Relaxed structures: LaCuO3

Films of LaCuO3 were cut with (001) or (100) faces. Each has the bulk's composition, and bare surfaces. Indices refer to the conventional cell of the ordered crystal (P21/c). The in-plane lattice was held at the bulk's, and all atoms relaxed.

LaCuO3 (P21/c), relaxed in PBEsol:
{"group": "P2_1/c", "cell": {"a": 7.131, "b": 4.943, "c": 9.306, "beta": 116.1}, "sites": [["Cu", "4e", 0.4093, 0.2203, 0.5308], ["La", "4e", 0.2184, 0.7395, 0.6294], ["O", "4e", 0.1473, 0.2245, 0.0149], ["O", "4e", 0.3203, 0.6001, 0.9179], ["O", "4e", 0.4781, 0.0009, 0.8329]]}

LaCuO3 (P21/c), relaxed in r2SCAN+D4:
{"group": "P2_1/c", "cell": {"a": 7.112, "b": 4.947, "c": 9.301, "beta": 115.27}, "sites": [["Cu", "4e", 0.4101, 0.2216, 0.5313], ["La", "4e", 0.2166, 0.741, 0.6329], ["O", "4e", 0.1496, 0.2227, 0.0185], ["O", "4e", 0.3209, 0.5982, 0.9196], ["O", "4e", 0.479, 0.0026, 0.8346]]}

The (001) surface of LaCuO3 (P21/c), 12.5 Å film, relaxed in HSE06:
30
Lattice="7.1199 0 0 0 5.0385 0 0 0 24.1507" pbc="T T F"
O 0.154 5.035 6.423
La 1.962 1.117 6.923
O 5.668 3.032 7.255
Cu 0.267 3.612 7.493
O 2.08 3.89 7.607
O 4.002 1.155 8.034
Cu 5.82 1.45 8.142
O 0.423 2.048 8.508
La 4.129 3.862 8.934
O 6.078 0.066 9.276
O 5.093 2.573 10.681
La 7.064 1.349 11.004
O 3.62 4.546 11.398
Cu 5.324 3.947 11.819
O 7.107 3.634 11.973
O 1.992 1.404 12.177
Cu 3.775 1.091 12.332
O 5.479 0.492 12.753
La 2.035 3.689 13.147
O 4.006 2.465 13.47
O 3.021 4.972 14.875
La 4.97 1.177 15.217
O 1.556 2.991 15.642
Cu 3.278 3.589 16.008
O 5.097 3.883 16.116
O 7.019 1.149 16.544
Cu 1.712 1.426 16.657
O 3.431 2.007 16.896
La 0.017 3.921 17.228
O 1.825 0.004 17.727

The (001) surface of LaCuO3 (P21/c), 12.5 Å film, relaxed in PBEsol:
30
Lattice="7.1314 0 0 0 4.9432 0 0 0 24.1507" pbc="T T F"
O 0.17 0.037 6.438
La 1.987 1.137 6.948
O 5.699 2.98 7.248
Cu 0.288 3.556 7.522
O 2.113 3.803 7.63
O 4.018 1.154 8.041
Cu 5.852 1.403 8.158
O 0.443 2.008 8.562
La 4.144 3.755 8.948
O 6.113 0.01 9.294
O 5.087 2.467 10.684
La 7.082 1.284 11.016
O 3.619 4.453 11.374
Cu 5.328 3.853 11.827
O -0.001 3.582 11.97
O 1.983 1.361 12.181
Cu 3.786 1.09 12.324
O 5.495 0.49 12.776
La 2.031 3.659 13.135
O 4.027 2.476 13.467
O 3.001 4.933 14.857
La 4.97 1.189 15.203
O 1.539 2.936 15.589
Cu 3.262 3.54 15.993
O 5.096 3.79 16.109
O 7.001 1.141 16.521
Cu 1.695 1.387 16.629
O 3.414 1.963 16.902
La 7.127 3.806 17.203
O 1.812 4.906 17.712

The (001) surface of LaCuO3 (P21/c), 12.5 Å film, relaxed in r2SCAN:
30
Lattice="7.1398 0 0 0 4.9763 0 0 0 24.1507" pbc="T T F"
O 0.12 0.035 6.406
La 1.962 1.138 6.874
O 5.662 2.992 7.22
Cu 0.244 3.578 7.475
O 2.072 3.824 7.565
O 3.989 1.151 8.032
Cu 5.825 1.412 8.123
O 0.412 2.022 8.505
La 4.106 3.779 8.939
O 6.092 0.016 9.253
O 5.088 2.492 10.683
La 7.097 1.295 10.982
O 3.62 4.489 11.387
Cu 5.332 3.881 11.819
O 7.133 3.601 11.949
O 1.991 1.376 12.202
Cu 3.793 1.095 12.332
O 5.504 0.487 12.764
La 2.027 3.682 13.169
O 4.036 2.484 13.467
O 3.032 4.96 14.898
La 5.018 1.198 15.212
O 1.572 2.955 15.646
Cu 3.299 3.564 16.028
O 5.136 3.825 16.118
O 7.052 1.152 16.586
Cu 1.741 1.399 16.676
O 3.462 1.984 16.931
La 0.023 3.838 17.276
O 1.864 4.942 17.745

The (001) surface of LaCuO3 (P21/c), 12.5 Å film, relaxed in r2SCAN+D4:
30
Lattice="7.1121 0 0 0 4.9483 0 0 0 24.1507" pbc="T T F"
O 0.082 0.045 6.415
La 1.934 1.14 6.868
O 5.603 2.973 7.231
Cu 0.21 3.562 7.484
O 2.039 3.802 7.56
O 3.938 1.143 8.062
Cu 5.776 1.397 8.135
O 0.392 2.008 8.513
La 4.052 3.749 8.96
O 6.051 4.948 9.259
O 5.057 2.462 10.689
La 7.077 1.279 10.973
O 3.596 4.464 11.39
Cu 5.308 3.852 11.819
O 7.109 3.578 11.934
O 1.98 1.37 12.217
Cu 3.781 1.096 12.332
O 5.493 0.485 12.761
La 2.012 3.67 13.178
O 4.032 2.486 13.462
O 3.038 0.001 14.892
La 5.037 1.199 15.191
O 1.585 2.94 15.638
Cu 3.313 3.552 16.016
O 5.151 3.805 16.089
O 7.05 1.146 16.59
Cu 1.767 1.386 16.666
O 3.487 1.975 16.92
La 0.043 3.808 17.282
O 1.895 4.903 17.736

The (100) surface of LaCuO3 (P21/c), 12.8 Å film, relaxed in HSE06:
40
Lattice="9.3336 0 0 0 5.0385 0 0 0 23.9224" pbc="T T F"
O 0.299 1.043 6.552
O 4.965 1.476 6.552
La 4.214 3.621 7.004
La 8.881 3.937 7.004
O 1.779 2.994 7.617
O 6.446 4.564 7.617
Cu 5.662 1.117 8.169
Cu 0.995 1.402 8.169
O 7.805 2.634 8.634
O 3.138 4.924 8.634
O 0.096 0.014 8.893
O 4.763 2.505 8.893
Cu 2.178 3.578 9.342
Cu 6.845 3.98 9.342
O 6.08 0.523 9.898
O 1.413 1.996 9.898
La 3.682 1.142 10.56
La 8.348 1.377 10.56
O 7.475 3.64 11.015
O 2.809 3.918 11.015
O 3.484 1.121 12.907
O 8.15 1.398 12.907
La 7.278 3.662 13.363
La 2.611 3.896 13.363
O 4.88 3.042 14.025
O 0.213 4.515 14.025
Cu 8.781 1.059 14.58
Cu 4.114 1.461 14.58
O 1.53 2.533 15.029
O 6.197 5.025 15.029
O 3.154 0.115 15.289
O 7.821 2.404 15.289
Cu 5.297 3.637 15.754
Cu 0.63 3.921 15.754
O 9.18 0.474 16.306
O 4.513 2.045 16.306
La 6.745 1.101 16.919
La 2.078 1.418 16.919
O 1.327 3.562 17.371
O 5.994 3.996 17.371

The (100) surface of LaCuO3 (P21/c), 12.8 Å film, relaxed in PBEsol:
40
Lattice="9.3059 0 0 0 4.9432 0 0 0 23.9224" pbc="T T F"
O 0.209 1.055 6.559
O 4.862 1.417 6.559
La 4.159 3.609 6.999
La 8.812 3.805 6.999
O 1.751 2.943 7.602
O 6.404 4.471 7.602
Cu 5.612 1.111 8.178
Cu 0.959 1.361 8.178
O 7.754 2.528 8.622
O 3.101 4.887 8.622
O 4.728 2.517 8.909
O 0.075 4.898 8.909
Cu 2.145 3.527 9.342
Cu 6.798 3.888 9.342
O 6.03 0.528 9.913
O 1.377 1.943 9.913
La 3.655 1.167 10.566
La 8.308 1.305 10.566
O 7.465 3.595 11.022
O 2.812 3.82 11.022
O 3.461 1.123 12.901
O 8.114 1.349 12.901
La 7.271 3.638 13.356
La 2.618 3.777 13.356
O 4.896 3 14.01
O 0.243 4.415 14.01
Cu 8.781 1.055 14.581
Cu 4.128 1.417 14.581
O 6.198 0.046 15.013
O 1.545 2.426 15.013
O 3.173 0.056 15.301
O 7.826 2.416 15.301
Cu 5.315 3.583 15.745
Cu 0.662 3.832 15.745
O 9.176 0.472 16.321
O 4.523 2 16.321
La 6.768 1.138 16.923
La 2.115 1.334 16.923
O 1.411 3.526 17.363
O 6.064 3.888 17.363

The (100) surface of LaCuO3 (P21/c), 12.8 Å film, relaxed in r2SCAN:
40
Lattice="9.3554 0 0 0 4.9763 0 0 0 23.9224" pbc="T T F"
O 0.262 1.045 6.531
O 4.94 1.444 6.531
La 4.201 3.635 6.967
La 8.879 3.83 6.967
O 1.782 2.953 7.588
O 6.46 4.512 7.588
Cu 5.671 1.124 8.154
Cu 0.993 1.364 8.154
O 7.801 2.554 8.609
O 3.124 4.911 8.609
O 4.779 2.527 8.881
O 0.101 4.938 8.881
Cu 2.172 3.547 9.324
Cu 6.85 3.918 9.324
O 6.082 0.525 9.89
O 1.404 1.963 9.89
La 3.699 1.171 10.559
La 8.377 1.318 10.559
O 7.507 3.612 11.005
O 2.829 3.852 11.005
O 3.478 1.124 12.918
O 8.156 1.364 12.918
La 7.285 3.659 13.363
La 2.608 3.806 13.363
O 4.903 3.013 14.032
O 0.225 4.451 14.032
Cu 8.813 1.059 14.599
Cu 4.135 1.429 14.599
O 6.206 0.038 15.042
O 1.528 2.45 15.042
O 3.184 0.065 15.314
O 7.861 2.423 15.314
Cu 5.314 3.612 15.769
Cu 0.636 3.852 15.769
O 9.203 0.464 16.334
O 4.525 2.024 16.334
La 6.784 1.147 16.956
La 2.106 1.341 16.956
O 1.368 3.533 17.392
O 6.045 3.932 17.392

The (100) surface of LaCuO3 (P21/c), 12.8 Å film, relaxed in r2SCAN+D4:
40
Lattice="9.2998 0 0 0 4.9483 0 0 0 23.9224" pbc="T T F"
O 0.28 1.034 6.534
O 4.93 1.44 6.534
La 4.189 3.633 6.962
La 8.839 3.79 6.962
O 1.797 2.933 7.59
O 6.446 4.489 7.59
Cu 5.662 1.129 8.159
Cu 1.012 1.345 8.159
O 7.77 2.522 8.611
O 3.12 4.9 8.611
O 4.769 2.53 8.883
O 0.12 4.892 8.883
Cu 2.176 3.532 9.326
Cu 6.826 3.891 9.326
O 6.063 0.525 9.897
O 1.413 1.949 9.897
La 3.704 1.173 10.569
La 8.354 1.301 10.569
O 7.485 3.59 11.004
O 2.836 3.833 11.004
O 3.434 1.116 12.918
O 8.084 1.358 12.918
La 7.215 3.647 13.353
La 2.565 3.775 13.353
O 4.857 2.999 14.025
O 0.207 4.424 14.025
Cu 8.743 1.058 14.597
Cu 4.093 1.416 14.597
O 6.15 0.056 15.039
O 1.5 2.418 15.039
O 3.149 0.048 15.311
O 7.799 2.426 15.311
Cu 5.257 3.603 15.764
Cu 0.607 3.82 15.764
O 9.123 0.459 16.332
O 4.473 2.015 16.332
La 6.73 1.159 16.96
La 2.08 1.315 16.96
O 1.34 3.508 17.389
O 5.99 3.915 17.389
